Crystal record: Ga2Pb (Fd-3m)

This crystal was derived from Au2Bi (Fd-3m) by replacing Bi by Pb, then replacing Au by Ga.

How was it computed?
The geometry is from PBE (GPAW, 550 eV cutoff) under symmetry constraints. Values from the machine-learned potential PET-OMat-S follow a separate relaxation.

Computing times, on virtual CPUs of a shared server
Method | k-points | One run
PBE (GPAW) | 8×8×8 | 45 s on 2 CPUs
PET-OMat-S | n/a | under 1 s on 1 CPU
One run is the wall time to compute the 6-atom cell from scratch, at fixed geometry with those k-points, plus any analysis of its bands, orbitals and charges, which differs between methods.

The density of states is a broadened average over interpolated bands, and can be 20% or more from the value at the Fermi level itself.

Where are the atoms?
The crystal is cubic (Fd-3m). Its primitive cell in extended XYZ format, in Å:
6
Lattice="0 4.1281 4.1281 4.1281 0 4.1281 4.1281 4.1281 0" pbc="T T T"
Ga 3.096 3.096 5.16
Ga 3.096 5.16 3.096
Ga 5.16 5.16 5.16
Ga 5.16 3.096 3.096
Pb 0 0 0
Pb 2.064 2.064 2.064

What does the calculation predict?
Property | PBE | PET-OMat-S
Formation energy (eV/atom) | 0.025 | 0.051
Volume per atom (Å³) | 23.45 | 23.92
Bulk modulus (GPa) | n/a | 37
Density of states at E_F (states/eV per atom) | 0.44 | n/a

It has no band gap in PBE, and the states at the Fermi level are mainly Ga p and Pb p.

What is known of its stability?
At 0 K, PET-OMat-S finds a vibration that is very soft or unstable. In PBE it is unstable against its elements.